Relaxed structures: In5P2AsSb2

One point defect at a time was put into In5P2AsSb2: Sb-on-In antisite (next to 3 P and 1 Sb); Sb vacancy (site 1 of 2); Sb vacancy (site 2 of 2). The perfect cell has 30 atoms. Its lattice was held, and the atoms relaxed.

In5P2AsSb2 (Cm), relaxed in r2SCAN:
{"group": "Cm", "cell": {"a": 7.601, "b": 4.388, "c": 18.148, "beta": 98.03}, "sites": [["As", "2a", 0.0501, 0.5, 0.6499], ["In", "2a", 0.0054, 0, 0.0155], ["In", "2a", 0.0986, 0.5, 0.7964], ["In", "2a", 0.2011, 0, 0.6028], ["In", "2a", 0.2946, 0.5, 0.3835], ["In", "2a", 0.3997, 0, 0.1999], ["P", "2a", 0.2469, 0.5, 0.2416], ["P", "2a", 0.3526, 0, 0.0571], ["Sb", "2a", 0.1485, 0, 0.4454], ["Sb", "2a", 0.4524, 0.5, 0.8578]]}

In5P2AsSb2 (Cm), relaxed in PBEsol:
{"group": "Cm", "cell": {"a": 7.562, "b": 4.366, "c": 18.055, "beta": 98.03}, "sites": [["As", "2a", 0.4498, 0, 0.3501], ["In", "2a", 0.1004, 0.5, 0.8], ["In", "2a", 0.2056, 0, 0.6173], ["In", "2a", 0.2989, 0.5, 0.3973], ["In", "2a", 0.4015, 0, 0.2034], ["In", "2a", 0.4941, 0.5, 0.9835], ["P", "2a", 0.1473, 0.5, 0.9431], ["P", "2a", 0.2535, 0, 0.7591], ["Sb", "2a", 0.0475, 0, 0.1415], ["Sb", "2a", 0.3514, 0.5, 0.5547]]}

A neutral Sb-on-In antisite (next to 3 P and 1 Sb) in In5P2AsSb2 (Cm), 30-atom cell, relaxed in r2SCAN:
30
Lattice="0 -7.6008 0 -6.5825 -3.8004 0 2.1942 -1.2668 -17.9702" pbc="T T T"
In -2.194 -8.869 -17.723
In 0.001 -5.067 -17.723
Sb -4.386 -5.068 -17.558
P -4.389 -9.962 -16.95
P -2.04 -6.423 -16.948
P -0.15 -2.619 -16.95
In -4.391 -10.106 -14.382
In -2.168 -6.349 -14.381
In -0.026 -2.545 -14.382
P -4.39 -7.58 -13.64
P 0.017 -7.611 -13.627
P -2.213 -3.809 -13.64
In -4.391 -7.589 -11.09
In 0.01 -7.606 -11.076
In -2.206 -3.804 -11.09
Sb -2.201 -8.868 -9.981
Sb -4.385 -5.069 -9.951
Sb -0.003 -5.062 -9.981
In -2.199 -8.874 -7.149
In -4.378 -5.073 -7.124
In 0.003 -5.06 -7.149
As -4.397 -10.138 -6.291
As -2.176 -6.345 -6.292
As -0.001 -2.524 -6.291
In -4.386 -10.125 -3.656
In -2.193 -6.335 -3.655
In -0.007 -2.541 -3.656
Sb -4.39 -7.594 -2.572
Sb -2.201 -3.802 -2.572
Sb 0.003 -7.603 -2.506

A neutral Sb-on-In antisite (next to 3 P and 1 Sb) in In5P2AsSb2 (Cm), 30-atom cell, relaxed in PBEsol:
30
Lattice="0 -7.5621 0 -6.549 -3.7811 0 2.183 -1.2604 -17.8786" pbc="T T T"
In -2.184 -8.823 -17.618
In 0 -5.04 -17.618
Sb -4.363 -5.043 -17.464
P -4.369 -9.92 -16.865
P -2.035 -6.387 -16.862
P -0.143 -2.6 -16.865
In -4.37 -10.058 -14.311
In -2.159 -6.316 -14.309
In -0.024 -2.53 -14.311
P 0.016 -7.571 -13.564
P -4.368 -7.543 -13.58
P -2.2 -3.788 -13.58
In 0.01 -7.568 -11.028
In -4.368 -7.55 -11.044
In -2.195 -3.785 -11.044
Sb -2.19 -8.823 -9.93
Sb -4.363 -5.043 -9.897
Sb -0.003 -5.035 -9.93
In -2.188 -8.83 -7.114
In -4.354 -5.049 -7.087
In 0.004 -5.033 -7.114
As -4.374 -10.087 -6.261
As -2.164 -6.313 -6.261
As -0.001 -2.512 -6.261
In -4.364 -10.074 -3.636
In -2.182 -6.303 -3.635
In -0.006 -2.527 -3.636
Sb -4.368 -7.556 -2.546
Sb 0.003 -7.564 -2.49
Sb -2.189 -3.782 -2.546

A neutral Sb vacancy (site 1 of 2) in In5P2AsSb2 (Cm), 30-atom cell, relaxed in r2SCAN:
29
Lattice="0 -7.6008 0 -6.5825 -3.8004 0 2.1942 -1.2668 -17.9702" pbc="T T T"
In -4.387 -12.654 -17.898
In -0.011 -5.075 -17.898
In -2.202 -8.863 -17.385
P -4.411 -10.135 -17.011
P -2.205 -6.314 -17.011
P 0.013 -2.541 -17.037
In -4.405 -10.13 -14.41
In -2.206 -6.322 -14.41
In 0.009 -2.539 -14.424
P -0.008 -7.599 -13.659
P -2.2 -3.794 -13.659
P -4.395 -7.597 -13.63
In -0.001 -7.591 -11.084
In -2.203 -3.804 -11.084
In -4.413 -7.587 -11.046
Sb -2.195 -8.867 -9.978
Sb -0.024 -5.071 -9.931
Sb -4.397 -5.044 -9.931
In -2.208 -8.86 -7.119
In -4.401 -5.073 -7.055
In -0.002 -5.053 -7.055
As -4.384 -10.101 -6.209
As -2.221 -6.355 -6.209
As -0.007 -2.53 -6.2
In -4.244 -9.555 -3.543
In -2.624 -6.748 -3.543
In 0.421 -2.777 -3.515
Sb 0.086 -7.53 -2.751
Sb -2.212 -3.91 -2.751

A neutral Sb vacancy (site 1 of 2) in In5P2AsSb2 (Cm), 30-atom cell, relaxed in PBEsol:
29
Lattice="0 -7.5621 0 -6.549 -3.7811 0 2.183 -1.2604 -17.8786" pbc="T T T"
In -4.366 -5.038 -17.848
In -0.003 -5.043 -17.848
In -2.181 -8.824 -17.374
P -4.383 -10.089 -16.967
P -2.186 -6.283 -16.967
P 0.02 -2.532 -16.968
In -4.369 -10.08 -14.379
In -2.187 -6.3 -14.379
In 0.009 -2.526 -14.379
P -4.365 -7.563 -13.587
P 0.001 -7.561 -13.614
P -2.184 -3.782 -13.614
In 0.004 -7.558 -11.058
In -2.185 -3.786 -11.058
In -4.373 -7.558 -11.023
Sb -2.173 -8.828 -9.883
Sb -4.367 -5.025 -9.865
Sb -0.014 -5.049 -9.865
In -2.197 -8.815 -7.004
In -4.367 -5.054 -6.983
In 0.011 -5.034 -6.983
As -4.363 -10.065 -6.118
As -2.197 -6.314 -6.118
As 0.008 -2.525 -6.122
In -4.339 -9.471 -3.435
In -6.049 -6.591 -3.437
In -2.7 -6.631 -3.435
Sb 0.015 -7.541 -2.78
Sb -2.194 -3.805 -2.78
